Relaxed structures from a DFT study of interstitial Pt in GaAs (F-43m)

They can include metastable forms and reference structures, such as a clean host or a free molecule. Learned potentials proposed many of the starting structures, and made any amorphous part.

A periodic cell (As27Ga27Pt, charge +4), relaxed in r2SCAN:
55
Lattice="-8.502 0 8.502 0 8.502 8.502 -8.502 8.502 0" pbc="T T T"
Ga -0.101 0.098 0.031
Ga -5.569 5.611 0.124
Ga -2.796 0.097 2.719
Ga -0.112 2.801 2.742
Ga -5.648 2.852 2.848
Ga -2.85 5.64 2.861
Ga -8.469 5.673 2.866
Ga -5.664 8.478 2.876
As -4.252 4.236 4.274
As -7.069 7.066 4.275
As -9.917 9.888 4.294
Ga -5.636 0.183 5.614
Ga -0.2 5.65 5.633
Ga -2.851 2.831 5.66
Ga -8.486 2.856 5.687
Ga -11.231 5.627 5.741
Ga -5.666 5.654 5.681
Ga -8.474 8.479 5.679
Ga -2.849 8.47 5.687
Ga -5.595 11.234 5.739
As -7.073 4.239 7.095
As -9.884 7.09 7.118
As -4.249 7.053 7.086
As -7.081 9.88 7.106
As -9.913 12.698 7.134
As -12.714 9.904 7.155
Ga -5.694 2.843 8.512
Ga -8.492 5.647 8.493
Ga -2.849 5.677 8.502
Ga -11.296 8.484 8.548
Ga -5.655 8.472 8.485
Ga -8.449 11.324 8.531
Ga -2.835 11.323 8.497
As -9.951 4.263 9.893
As -7.118 7.098 9.884
As -15.556 9.892 9.944
As -9.899 9.926 9.935
As -4.29 9.925 9.891
As -12.714 12.707 9.94
As -9.911 15.536 9.927
As -12.715 7.09 9.971
As -7.074 12.742 9.953
Ga -5.685 5.693 11.184
Ga -8.489 8.505 11.344
Ga -11.306 11.327 11.386
As -9.953 7.099 12.712
As -7.106 9.955 12.728
As -12.722 9.876 12.755
As -15.527 12.558 12.781
As -9.884 12.744 12.76
As -12.609 15.543 12.801
Pt -14.776 14.722 13.67
As -9.939 9.924 15.544
As -12.74 12.742 15.591
As -15.515 15.552 15.8

A periodic cell (As27Ga27Pt, charge +2), relaxed in r2SCAN:
55
Lattice="-8.502 0 8.502 0 8.502 8.502 -8.502 8.502 0" pbc="T T T"
Ga -5.637 5.632 0.071
Ga -2.774 0.165 2.763
Ga -5.646 2.855 2.84
Ga -8.473 5.686 2.846
Ga -2.827 5.656 2.842
Ga -5.647 8.488 2.846
As -4.231 4.238 4.263
As -7.052 7.078 4.261
As -9.866 9.943 4.274
Ga -5.647 0.146 5.628
Ga -8.477 2.855 5.667
Ga -11.249 5.636 5.682
Ga -5.644 5.658 5.672
Ga -8.468 8.486 5.667
Ga -2.832 8.483 5.671
Ga -11.333 11.325 5.663
Ga -5.612 11.266 5.705
Ga -0.143 5.693 5.75
As -7.053 4.236 7.084
As -9.878 7.073 7.088
As -4.226 7.063 7.088
As -12.712 9.867 7.107
As -7.066 9.89 7.098
As -9.923 12.667 7.139
Ga -8.543 0.157 8.53
Ga -11.338 2.867 8.474
Ga -8.471 5.655 8.485
Ga -11.291 8.459 8.525
Ga -5.642 8.482 8.483
Ga -14.154 11.325 8.484
Ga -8.451 11.299 8.54
Ga -11.311 14.183 8.511
As -9.92 4.268 9.893
As -12.73 7.072 9.939
As -7.065 7.077 9.884
As -15.545 9.938 9.946
As -9.879 9.875 9.938
As -4.267 9.953 9.878
As -12.688 12.671 9.901
As -9.896 15.593 9.921
As -7.077 12.737 9.953
Ga -5.557 5.709 11.181
Ga -8.527 2.86 11.281
Ga -8.459 8.457 11.355
Ga -11.279 11.3 11.362
As -9.933 7.079 12.75
As -7.088 9.944 12.727
As -9.872 12.738 12.741
As -12.54 15.526 12.65
As -12.72 9.892 12.751
As -15.544 12.638 12.787
Pt -14.729 14.811 13.605
As -9.936 9.951 15.547
As -12.754 12.773 15.568
As -15.68 15.508 15.784

A periodic cell (As27Ga27Pt, charge +2, net moment 2 μB), relaxed in r2SCAN:
55
Lattice="-8.502 0 8.502 0 8.502 8.502 -8.502 8.502 0" pbc="T T T"
Ga -0.1 0.092 0.027
Ga -5.616 5.638 0.089
Ga -2.816 0.088 2.74
Ga -0.103 2.794 2.739
Ga -5.658 2.847 2.853
Ga -2.843 5.648 2.858
Ga -8.486 5.672 2.855
Ga -5.669 8.48 2.856
As -4.242 4.235 4.276
As -7.072 7.069 4.269
As -9.917 9.896 4.272
Ga -5.639 0.148 5.688
Ga -8.485 2.846 5.681
Ga -11.255 5.638 5.722
Ga -0.135 5.642 5.669
Ga -5.662 5.651 5.68
Ga -8.486 8.48 5.674
Ga -2.849 8.47 5.677
Ga -11.326 11.331 5.671
Ga -5.629 11.25 5.708
As -7.064 4.234 7.1
As -9.884 7.08 7.117
As -4.244 7.055 7.094
As -7.082 9.883 7.104
As -9.902 12.702 7.139
As -12.69 9.914 7.154
Ga -8.482 5.648 8.499
Ga -5.662 8.471 8.489
Ga -14.171 11.332 8.518
Ga -8.456 11.306 8.542
Ga -11.334 14.169 8.509
Ga -11.289 8.475 8.554
As -9.953 4.264 9.889
As -7.09 7.08 9.901
As -15.574 9.899 9.929
As -4.29 9.936 9.889
As -12.702 12.703 9.939
As -9.918 15.564 9.926
As -12.725 7.082 9.961
As -9.881 9.902 9.959
As -7.077 12.746 9.952
Ga -5.664 5.647 11.213
Ga -8.468 8.474 11.372
Ga -11.299 11.306 11.384
As -9.941 7.081 12.746
As -15.582 12.554 12.747
As -12.736 9.882 12.757
As -7.084 9.941 12.755
As -9.889 12.745 12.765
As -12.584 15.598 12.788
Pt -14.764 14.739 13.606
As -9.952 9.937 15.551
As -12.77 12.762 15.574
As -15.55 15.607 15.775
Ga -11.362 11.345 16.982

A periodic cell (As27Ga27Pt), relaxed in r2SCAN:
55
Lattice="-8.502 0 8.502 0 8.502 8.502 -8.502 8.502 0" pbc="T T T"
Ga -2.808 2.747 0.07
Ga -0.077 2.74 2.807
Ga -5.657 2.85 2.833
Ga -8.476 5.67 2.849
As -4.229 4.271 4.234
As -7.06 7.102 4.247
As -9.951 9.879 4.271
Ga -5.668 0.04 5.67
Ga -8.49 2.831 5.676
Ga -2.834 2.852 5.664
Ga -11.28 5.683 5.687
Ga -5.652 5.675 5.657
Ga -8.478 8.501 5.671
As -7.05 9.908 7.05
As -7.079 4.262 7.079
As -9.887 7.111 7.087
As -4.242 7.105 7.065
As -12.74 9.943 7.08
As -9.933 12.787 7.062
Ga -8.429 11.411 8.431
Ga -5.676 2.834 8.489
Ga -8.499 5.667 8.499
Ga -2.852 5.67 8.483
Ga -5.671 8.503 8.48
Ga -11.289 8.557 8.486
Ga -14.112 5.73 8.588
Ga -8.567 16.999 8.57
As -9.912 4.239 9.915
As -7.086 7.109 9.889
As -12.695 7.156 9.929
As -15.589 9.908 9.911
As -4.262 9.88 9.948
As -9.864 9.995 9.868
As -12.763 12.763 9.895
As -7.052 12.787 9.934
As -9.948 15.554 9.952
Ga -11.313 5.683 11.315
Ga -5.688 5.683 11.287
Ga -14.154 8.522 11.33
Ga -8.485 8.556 11.293
Ga -11.288 11.395 11.288
Ga -11.379 16.951 11.38
As -15.713 12.792 12.552
As -9.926 7.155 12.702
As -12.689 9.935 12.688
As -7.075 9.945 12.741
As -9.887 12.763 12.761
As -12.788 15.546 12.793
Ga -8.588 5.734 14.125
Ga -14.115 11.227 14.095
Ga -11.33 8.524 14.156
Pt -14.764 13.442 14.755
As -9.909 9.906 15.594
As -15.604 15.715 15.614
As -12.557 12.791 15.704

A periodic cell (As27Ga27Pt, charge +1, net moment 1 μB), relaxed in r2SCAN with forces of up to 0.13 eV/Å left:
55
Lattice="-8.502 0 8.502 0 8.502 8.502 -8.502 8.502 0" pbc="T T T"
Ga -0.113 0.035 0.106
Ga -2.818 2.767 0.091
Ga -5.683 5.763 0.098
Ga -5.656 2.847 2.841
Ga -0.094 2.76 2.816
Ga -8.479 5.669 2.848
As -4.234 4.262 4.24
As -7.058 7.09 4.238
As -9.948 9.874 4.273
Ga -5.663 0.063 5.666
Ga -2.839 2.843 5.66
Ga -8.494 2.855 5.673
Ga -11.285 5.705 5.673
Ga -5.651 5.674 5.655
Ga -0.102 5.761 5.687
Ga -8.47 8.496 5.661
As -7.072 4.268 7.076
As -9.886 7.115 7.089
As -4.233 7.089 7.063
As -7.052 9.904 7.053
As -12.746 9.953 7.087
As -9.935 12.765 7.062
Ga -8.43 11.403 8.435
Ga -5.676 2.85 8.496
Ga -8.488 5.678 8.49
Ga -2.845 5.666 8.483
Ga -5.657 8.499 8.472
Ga -11.291 8.562 8.478
As -9.904 4.256 9.907
As -12.679 7.127 9.907
As -7.084 7.116 9.887
As -15.58 9.917 9.919
As -9.865 9.988 9.867
As -12.751 12.763 9.898
As -7.056 12.771 9.938
As -4.269 9.879 9.95
As -9.958 15.544 9.962
Ga -11.321 5.665 11.328
Ga -5.67 5.701 11.28
Ga -14.159 8.499 11.316
Ga -8.474 8.564 11.293
Ga -11.289 11.387 11.292
Ga -11.379 16.963 11.379
As -15.586 12.704 12.578
As -9.901 7.132 12.685
As -12.671 9.897 12.676
As -7.081 9.954 12.749
As -9.899 12.77 12.754
As -12.791 15.558 12.79
Ga -14.109 11.21 14.099
Ga -11.315 8.501 14.163
Pt -14.789 13.509 14.778
As -9.918 9.926 15.579
As -12.586 12.705 15.584
As -15.617 15.752 15.623

A periodic cell (As27Ga27Pt, charge +3, net moment 1 μB), relaxed in r2SCAN:
55
Lattice="-8.502 0 8.502 0 8.502 8.502 -8.502 8.502 0" pbc="T T T"
Ga -0.092 0.118 0.038
Ga -5.61 5.622 0.102
Ga -2.793 0.123 2.741
Ga -0.079 2.821 2.759
Ga -5.655 2.85 2.851
Ga -2.846 5.646 2.858
Ga -8.479 5.675 2.861
Ga -5.665 8.479 2.862
As -4.247 4.233 4.274
As -7.068 7.069 4.272
As -9.902 9.908 4.287
Ga -5.655 0.149 5.638
Ga -8.487 2.849 5.683
Ga -2.843 2.827 5.667
Ga -11.243 5.627 5.724
Ga -5.662 5.653 5.681
Ga -0.168 5.691 5.708
Ga -8.479 8.479 5.677
Ga -2.852 8.473 5.682
Ga -5.611 11.242 5.729
As -7.068 4.233 7.095
As -9.886 7.079 7.112
As -4.246 7.053 7.094
As -12.717 9.885 7.133
As -7.084 9.88 7.109
As -9.919 12.686 7.138
Ga -5.679 2.828 8.503
Ga -8.484 5.648 8.495
Ga -2.838 5.672 8.509
Ga -11.301 8.474 8.542
Ga -5.657 8.474 8.488
Ga -8.458 11.312 8.541
As -9.942 4.263 9.898
As -7.1 7.088 9.892
As -15.561 9.905 9.942
As -9.898 9.903 9.943
As -4.287 9.934 9.89
As -12.711 12.687 9.929
As -9.914 15.555 9.928
As -12.728 7.079 9.959
As -7.082 12.738 9.957
Ga -5.625 5.704 11.188
Ga -8.483 8.484 11.355
Ga -11.302 11.312 11.382
As -9.95 7.088 12.736
As -7.1 9.942 12.737
As -12.732 9.879 12.756
As -15.553 12.573 12.79
As -9.885 12.738 12.758
As -12.579 15.55 12.755
Pt -14.753 14.727 13.624
As -9.948 9.932 15.55
As -12.756 12.752 15.584
As -15.589 15.542 15.783
Ga -11.346 11.343 16.995

A periodic cell (As27Ga27Pt), relaxed in r2SCAN with forces of up to 0.13 eV/Å left:
55
Lattice="-8.502 0 8.502 0 8.502 8.502 -8.502 8.502 0" pbc="T T T"
Ga -0.118 0.136 0.021
Ga -2.86 0.034 2.842
Ga -5.682 2.883 2.816
Ga -8.447 5.761 2.788
Ga -0.067 2.849 2.877
Ga -2.814 5.657 2.913
As -4.265 4.26 4.277
As -7.049 7.133 4.271
As -9.953 9.928 4.292
Ga -11.306 5.752 5.644
Ga -8.536 14.065 5.648
Ga -8.484 2.923 5.657
Ga -5.65 5.715 5.688
Ga -8.485 8.525 5.678
Ga -11.376 11.338 5.712
As -7.068 4.31 7.101
As -9.902 7.128 7.099
As -4.223 7.131 7.096
As -12.782 9.922 7.116
As -7.073 9.942 7.09
As -9.94 12.746 7.117
Ga -5.659 14.056 8.425
Ga -11.358 2.907 8.517
Ga -5.647 2.91 8.518
Ga -8.497 5.707 8.52
Ga -2.825 5.715 8.52
Ga -11.304 8.548 8.527
Ga -5.653 8.537 8.511
Ga -8.496 11.339 8.515
Pt -14.812 7.763 8.981
As -9.921 4.289 9.937
As -7.079 7.125 9.931
As -9.898 9.956 9.937
As -4.254 9.97 9.925
As -12.728 12.803 9.942
As -7.086 12.759 9.894
As -9.942 15.652 9.928
As -12.607 7.154 10.02
As -15.547 10.054 9.982
Ga -5.668 5.704 11.341
Ga -11.288 11.402 11.349
Ga -8.498 8.531 11.359
Ga -14.098 8.568 11.423
As -7.092 9.998 12.73
As -15.576 12.739 12.73
As -9.876 12.851 12.735
As -9.894 7.093 12.781
As -12.683 9.989 12.79
As -12.769 15.637 12.757
Ga -5.7 8.566 14.127
Ga -11.287 8.539 14.191
Ga -14.161 11.347 14.165
As -15.829 15.761 15.325
As -12.72 12.786 15.529
As -9.937 10.045 15.583

A periodic cell (As64Ga64Pt, charge +2), relaxed in r2SCAN with forces of up to 0.10 eV/Å left:
129
Lattice="-11.336 0 11.336 0 11.336 11.336 -11.336 11.336 0" pbc="T T T"
Ga -8.494 8.469 0.07
Ga -2.84 0.032 2.826
Ga -5.663 2.872 2.81
Ga -8.495 5.664 2.847
Ga -11.333 8.525 2.839
Ga -5.669 8.503 2.841
Ga -8.506 11.345 2.84
As -4.255 4.268 4.249
As -12.755 12.761 4.249
As -7.092 7.092 4.254
As -9.92 9.934 4.252
Ga -5.633 0.171 5.597
Ga -8.508 2.898 5.65
Ga -2.821 2.867 5.652
Ga -11.343 5.697 5.662
Ga -5.67 5.686 5.664
Ga -14.166 8.525 5.672
Ga -8.504 8.515 5.668
Ga -2.867 8.513 5.66
Ga -11.339 11.348 5.666
Ga -8.509 14.174 5.668
As -7.089 4.271 7.084
As -9.924 7.101 7.08
As -4.261 7.093 7.087
As -12.752 9.934 7.084
As -7.089 9.932 7.081
As -15.565 12.798 7.097
As -9.922 12.761 7.082
As -12.745 15.604 7.084
Ga -8.503 0.171 8.466
Ga -11.35 2.895 8.497
Ga -5.678 2.861 8.493
Ga -14.157 5.665 8.508
Ga -8.507 5.692 8.496
Ga -2.863 5.655 8.482
Ga -16.937 8.473 8.513
Ga -11.336 8.515 8.5
Ga -5.678 8.515 8.497
Ga -14.164 11.345 8.498
Ga -8.504 11.345 8.499
Ga -2.872 11.353 8.492
Ga -11.336 14.175 8.496
Ga -5.664 14.168 8.512
Ga -8.473 16.949 8.534
Ga -0.163 8.536 8.574
As -9.919 4.272 9.915
As -12.751 7.092 9.912
As -7.089 7.099 9.914
As -15.568 9.921 9.921
As -9.923 9.932 9.914
As -4.257 9.925 9.916
As -18.403 12.742 9.941
As -12.759 12.766 9.914
As -7.085 12.754 9.919
As -15.602 15.587 9.925
As -9.923 15.566 9.937
As -12.79 18.352 9.951
Ga -14.192 2.87 11.338
Ga -8.512 2.862 11.327
Ga -17.008 5.689 11.331
Ga -11.34 5.686 11.333
Ga -5.675 5.688 11.329
Ga -14.161 8.504 11.336
Ga -8.506 8.515 11.325
Ga -2.84 8.527 11.333
Ga -11.338 11.349 11.326
Ga -5.671 11.342 11.333
Ga -14.177 14.174 11.335
Ga -8.491 14.167 11.342
Ga -11.399 0.166 11.364
Ga -16.986 11.308 11.354
Ga -11.318 16.984 11.366
As -12.755 4.267 12.747
As -15.593 7.099 12.746
As -9.916 7.093 12.742
As -12.756 9.931 12.739
As -7.088 9.925 12.746
As -9.929 12.77 12.742
As -4.258 12.761 12.744
As -18.415 15.588 12.739
As -7.087 15.605 12.742
As -12.744 21.27 12.737
As -18.421 9.922 12.771
As -21.243 12.796 12.775
As -15.585 12.752 12.756
As -12.765 15.579 12.766
As -15.588 18.431 12.754
As -9.928 18.401 12.793
Ga -8.521 5.656 14.141
Ga -11.342 8.512 14.136
Ga -8.511 11.354 14.131
Ga -11.352 2.864 14.18
Ga -14.185 5.681 14.153
Ga -5.675 8.525 14.166
Ga -14.167 11.335 14.173
Ga -17.005 14.174 14.164
Ga -11.34 14.167 14.179
Ga -14.169 17.02 14.173
As -9.927 9.938 15.54
As -7.123 12.806 15.544
As -12.781 7.123 15.558
As -15.602 9.93 15.582
As -12.747 12.74 15.595
As -18.426 12.766 15.581
As -21.256 15.601 15.591
As -15.576 15.58 15.577
As -9.938 15.608 15.579
As -18.397 18.356 15.557
As -12.761 18.446 15.58
As -15.603 21.269 15.595
Ga -8.423 8.553 16.849
Ga -11.396 5.688 16.937
Ga -17.014 11.349 17.001
Ga -11.323 11.32 17.017
Ga -14.163 14.168 17.002
Ga -16.977 16.987 17.023
As -18.228 21.207 18.31
As -12.801 9.935 18.412
As -15.598 12.769 18.411
As -9.947 12.82 18.389
As -18.406 15.568 18.417
As -12.759 15.606 18.403
As -21.245 18.315 18.439
As -15.55 18.403 18.414
Pt -20.432 20.526 19.259
As -12.794 12.804 21.215
As -18.428 18.434 21.249
As -15.598 15.605 21.251
As -21.378 21.189 21.453

A periodic cell (As64Ga64Pt, charge +1, net moment 1 μB), relaxed in r2SCAN:
129
Lattice="-11.336 0 11.336 0 11.336 11.336 -11.336 11.336 0" pbc="T T T"
Ga -0.117 0.05 0.108
Ga -5.655 5.598 0.097
Ga -8.543 8.57 0.128
Ga -0.015 2.833 2.849
Ga -2.844 5.654 2.838
Ga -8.509 11.333 2.843
Ga -8.513 5.667 2.863
Ga -11.353 8.491 2.871
Ga -5.664 8.494 2.85
As -4.259 4.24 4.256
As -7.088 7.086 4.259
As -9.921 9.914 4.256
As -12.765 12.748 4.258
Ga -0.106 5.598 5.649
Ga -8.504 2.849 5.663
Ga -11.344 5.662 5.688
Ga -5.67 5.666 5.669
Ga -14.159 8.51 5.662
Ga -8.507 8.498 5.677
Ga -2.85 8.494 5.664
Ga -11.337 11.335 5.668
Ga -5.675 11.334 5.672
Ga -14.196 14.147 5.677
Ga -8.514 14.154 5.656
As -7.086 4.257 7.084
As -9.924 7.083 7.093
As -4.261 7.087 7.087
As -12.748 9.922 7.084
As -7.088 9.916 7.086
As -15.606 12.739 7.095
As -9.919 12.746 7.085
As -12.793 15.554 7.117
Ga -8.495 0.057 8.492
Ga -11.338 2.838 8.51
Ga -5.665 2.849 8.502
Ga -14.174 5.672 8.512
Ga -8.506 5.666 8.505
Ga -2.866 5.665 8.511
Ga -16.952 8.516 8.478
Ga -11.339 8.502 8.505
Ga -5.68 8.498 8.506
Ga -0.128 8.566 8.541
Ga -14.16 11.341 8.498
Ga -8.505 11.328 8.503
Ga -2.846 11.333 8.506
Ga -11.343 14.141 8.509
Ga -5.656 14.152 8.512
Ga -8.471 16.85 8.46
As -9.927 4.254 9.925
As -12.753 7.084 9.923
As -7.095 7.082 9.922
As -15.569 9.931 9.914
As -9.923 9.916 9.921
As -4.258 9.914 9.918
As -12.756 12.744 9.93
As -7.087 12.746 9.917
As -18.409 12.776 9.922
As -9.921 15.546 9.918
As -15.597 15.588 9.934
As -12.798 18.421 9.931
Ga -8.513 2.836 11.335
Ga -11.346 5.663 11.344
Ga -5.691 5.661 11.343
Ga -14.172 8.498 11.333
Ga -8.507 8.502 11.338
Ga -11.343 11.321 11.342
Ga -5.67 11.335 11.335
Ga -16.983 11.356 11.317
Ga -8.511 14.141 11.34
Ga -14.16 14.181 11.338
Ga -2.853 14.171 11.349
Ga -11.308 17.032 11.304
Ga -2.875 8.49 11.35
As -7.085 9.921 12.746
As -12.731 15.608 12.729
As -12.761 4.242 12.76
As -15.583 7.087 12.767
As -9.926 7.083 12.752
As -18.381 9.946 12.764
As -12.762 9.907 12.76
As -9.932 12.745 12.754
As -4.261 12.748 12.763
As -21.258 12.76 12.771
As -15.58 12.764 12.754
As -18.44 15.58 12.764
As -7.12 15.556 12.789
As -15.604 18.403 12.759
As -9.934 18.421 12.794
As -12.796 21.224 12.793
Ga -8.514 5.672 14.172
Ga -11.335 8.499 14.17
Ga -5.663 8.509 14.156
Ga -14.17 11.338 14.168
Ga -8.501 11.341 14.158
Ga -2.864 11.332 14.197
Ga -5.679 14.148 14.193
Ga -17.005 14.174 14.168
Ga -11.34 14.181 14.159
Ga -14.159 17 14.157
As -12.773 7.087 15.577
As -15.588 9.926 15.589
As -9.916 9.932 15.567
As -7.098 12.74 15.604
As -18.418 12.751 15.581
As -12.755 12.763 15.579
As -21.265 15.588 15.594
As -15.578 15.589 15.577
As -9.935 15.589 15.595
As -18.404 18.422 15.558
As -12.761 18.404 15.603
As -15.608 21.252 15.605
Ga -8.482 8.514 16.949
Ga -11.319 11.355 16.983
Ga -14.17 14.173 17.003
Ga -16.983 17.026 16.98
Ga -17.03 22.656 17.027
As -21.235 18.358 18.253
As -12.762 9.945 18.385
As -15.583 12.749 18.415
As -9.924 12.777 18.407
As -18.367 15.548 18.369
As -12.766 15.581 18.436
As -15.56 18.422 18.402
As -18.445 21.241 18.442
Pt -20.482 19.178 20.475
As -18.262 18.368 21.237
As -12.777 12.764 21.254
As -15.595 15.588 21.261
As -21.291 21.432 21.302

A periodic cell (As64Ga64Pt), relaxed in r2SCAN:
129
Lattice="-11.336 0 11.336 0 11.336 11.336 -11.336 11.336 0" pbc="T T T"
Ga -0.068 0.019 0.066
Ga -5.645 5.575 0.082
Ga -8.465 8.546 0.087
Ga -0.003 2.828 2.831
Ga -8.509 5.674 2.85
Ga -2.837 5.664 2.833
Ga -11.334 8.496 2.85
As -7.079 7.09 4.249
As -9.912 9.923 4.249
As -4.253 4.242 4.251
As -12.759 12.752 4.251
Ga -0.087 5.572 5.64
Ga -8.5 2.847 5.662
Ga -11.338 5.667 5.675
Ga -5.664 5.67 5.663
Ga -14.16 8.506 5.666
Ga -8.501 8.502 5.667
Ga -11.332 11.338 5.661
Ga -14.194 14.146 5.672
Ga -8.505 14.161 5.654
As -7.081 4.26 7.08
As -9.918 7.086 7.085
As -4.25 7.09 7.079
As -12.743 9.924 7.081
As -7.083 9.918 7.082
As -15.606 12.736 7.089
As -9.915 12.749 7.081
As -12.79 15.547 7.113
Ga -8.5 0.034 8.5
Ga -11.333 2.835 8.502
Ga -5.663 2.846 8.499
Ga -14.17 5.672 8.505
Ga -8.502 5.668 8.501
Ga -2.852 5.674 8.508
Ga -16.962 8.516 8.512
Ga -11.337 8.501 8.501
Ga -5.668 8.503 8.5
Ga -0.089 8.549 8.469
Ga -14.155 11.347 8.498
Ga -8.502 11.33 8.5
Ga -11.341 14.139 8.511
Ga -5.656 14.162 8.505
Ga -8.464 16.85 8.45
As -9.92 4.251 9.919
As -12.752 7.084 9.923
As -7.087 7.086 9.917
As -15.561 9.946 9.914
As -9.92 9.915 9.919
As -4.251 9.923 9.912
As -12.754 12.745 9.931
As -7.083 12.749 9.912
As -18.408 12.772 9.913
As -9.914 15.537 9.911
As -15.591 15.591 9.924
As -12.777 18.437 9.906
Ga -8.503 2.834 11.332
Ga -11.339 5.663 11.338
Ga -5.676 5.668 11.338
Ga -14.177 8.499 11.333
Ga -8.502 8.501 11.336
Ga -2.853 8.495 11.334
Ga -11.343 11.32 11.342
Ga -5.663 11.339 11.331
Ga -16.982 11.363 11.323
Ga -8.512 14.14 11.337
Ga -14.153 14.191 11.338
Ga -2.834 14.165 11.338
Ga -11.288 17.049 11.286
As -7.082 9.925 12.742
As -12.719 15.624 12.718
As -12.756 4.245 12.754
As -15.581 7.075 12.76
As -9.924 7.084 12.751
As -12.761 9.903 12.76
As -18.388 9.971 12.773
As -9.932 12.747 12.752
As -21.258 12.758 12.754
As -15.571 12.772 12.752
As -4.252 12.752 12.758
As -7.115 15.548 12.788
As -18.429 15.587 12.756
As -15.594 18.419 12.753
As -9.907 18.437 12.773
As -12.782 21.232 12.781
Ga -8.507 5.672 14.169
Ga -16.997 8.504 14.166
Ga -11.333 8.499 14.176
Ga -5.668 8.507 14.16
Ga -14.167 11.341 14.167
Ga -8.5 11.348 14.153
Ga -19.837 11.354 14.177
Ga -5.674 14.146 14.192
Ga -16.998 14.18 14.166
Ga -11.339 14.191 14.153
Ga -14.151 17.009 14.151
Ga -14.188 22.667 14.187
As -12.764 7.074 15.577
As -15.581 9.919 15.582
As -9.915 9.947 15.56
As -7.091 12.737 15.604
As -18.409 12.759 15.586
As -12.753 12.771 15.571
As -21.26 15.576 15.577
As -15.573 15.6 15.572
As -9.924 15.591 15.589
As -18.416 18.429 15.569
As -12.752 18.419 15.592
As -15.599 21.249 15.598
Ga -14.166 8.503 16.998
Ga -8.513 8.514 16.959
Ga -17 11.333 17
Ga -11.323 11.363 16.982
Ga -14.167 14.181 16.997
Ga -16.98 17.035 16.979
Ga -17.031 22.642 17.028
As -21.352 18.429 18.23
As -12.773 9.971 18.389
As -15.588 12.76 18.409
As -9.913 12.772 18.408
As -18.369 15.561 18.368
As -12.756 15.587 18.428
As -15.57 18.431 18.416
As -18.447 21.228 18.444
Ga -14.179 11.355 19.836
Pt -20.458 19.07 20.448
As -12.756 12.759 21.257
As -15.579 15.578 21.258
As -18.237 18.431 21.347
As -21.28 21.387 21.285

A periodic cell (As64Ga64Pt), relaxed in r2SCAN with forces of up to 0.13 eV/Å left:
129
Lattice="-11.336 0 11.336 0 11.336 11.336 -11.336 11.336 0" pbc="T T T"
Ga -5.676 2.855 2.821
Ga -8.489 5.672 2.816
Ga -2.842 5.674 2.845
Ga -5.666 8.492 2.844
Ga -8.521 11.328 2.846
Ga -11.338 14.153 2.848
As -4.256 4.255 4.253
As -7.085 7.082 4.252
As -9.934 9.914 4.26
As -12.756 12.745 4.258
Ga -5.655 0.029 5.648
Ga -11.318 5.701 5.642
Ga -8.505 2.845 5.663
Ga -2.831 2.845 5.662
Ga -5.672 5.666 5.674
Ga -8.498 8.502 5.663
Ga -2.833 8.499 5.664
Ga -11.364 11.311 5.686
Ga -8.525 14.147 5.662
As -7.09 4.25 7.091
As -9.908 7.092 7.081
As -4.25 7.085 7.083
As -12.778 9.894 7.099
As -7.081 9.919 7.079
As -9.935 12.74 7.081
As -15.582 12.772 7.077
As -12.748 15.594 7.081
Ga -5.667 2.836 8.503
Ga -8.505 5.67 8.504
Ga -2.834 5.667 8.499
Ga -11.302 8.517 8.511
Ga -5.67 8.499 8.498
Ga -8.494 11.342 8.495
Ga -2.835 11.326 8.498
Ga -14.161 11.369 8.499
Ga -5.677 14.125 8.507
Ga -11.328 14.179 8.498
Ga -8.517 17.007 8.507
Pt -14.805 7.694 9.034
As -9.919 4.241 9.919
As -7.086 7.084 9.919
As -9.898 9.941 9.917
As -4.253 9.914 9.918
As -7.093 12.74 9.929
As -18.429 12.757 9.917
As -12.739 12.773 9.915
As -15.588 15.589 9.918
As -9.921 15.589 9.923
As -12.754 18.421 9.915
As -12.591 7.11 10.016
As -15.586 10.034 9.956
Ga -8.502 2.831 11.335
Ga -16.961 5.702 11.283
Ga -5.672 5.663 11.336
Ga -8.508 8.497 11.331
Ga -2.834 8.5 11.335
Ga -5.676 11.317 11.342
Ga -11.316 11.36 11.327
Ga -2.847 14.138 11.337
Ga -14.175 14.167 11.33
Ga -8.489 14.186 11.339
Ga -11.347 16.998 11.335
Ga -8.529 19.828 11.335
Ga -11.314 5.584 11.411
Ga -14.139 8.538 11.408
Ga -17.07 11.346 11.387
As -15.592 12.748 12.749
As -7.058 15.623 12.721
As -12.756 21.262 12.744
As -12.782 4.216 12.779
As -15.579 7.096 12.765
As -9.918 7.078 12.757
As -18.448 9.896 12.772
As -7.093 9.905 12.761
As -12.72 9.96 12.771
As -21.256 12.751 12.753
As -9.905 12.768 12.756
As -4.268 12.75 12.752
As -18.426 15.586 12.75
As -12.763 15.581 12.753
As -15.59 18.419 12.751
As -9.933 18.417 12.752
Ga -8.501 5.677 14.166
Ga -11.328 8.506 14.171
Ga -14.169 11.344 14.171
Ga -8.499 11.338 14.172
Ga -2.839 11.354 14.151
Ga -17.011 14.156 14.154
Ga -11.334 14.175 14.168
Ga -14.177 17.001 14.165
Ga -17.004 19.83 14.176
Ga -11.342 19.841 14.161
As -12.748 7.088 15.584
As -15.582 9.918 15.581
As -9.91 9.917 15.59
As -18.426 12.746 15.582
As -12.747 12.749 15.582
As -7.088 12.773 15.577
As -21.255 15.587 15.581
As -15.588 15.557 15.565
As -9.912 15.599 15.573
As -18.42 18.401 15.589
As -12.757 18.427 15.568
As -15.592 21.289 15.551
Ga -14.186 19.859 16.946
Ga -11.331 5.669 16.999
Ga -17.005 11.328 16.993
Ga -11.334 11.329 17.001
Ga -14.177 14.147 16.985
Ga -17.077 16.881 16.973
Ga -19.824 19.833 17.003
As -15.754 18.494 18.184
As -12.752 9.914 18.418
As -15.586 12.739 18.413
As -9.929 12.764 18.412
As -18.457 15.54 18.447
As -12.711 15.557 18.36
As -21.252 18.424 18.416
As -18.447 21.317 18.393
Ga -11.335 8.501 19.835
Ga -8.522 11.361 19.831
Ga -11.336 14.164 19.839
Ga -14.125 16.825 19.799
Ga -17.109 19.897 19.818
As -12.755 12.748 21.249
As -15.588 15.525 21.246
As -18.45 18.435 21.248
As -21.258 21.261 21.249
Ga -11.336 11.336 22.667
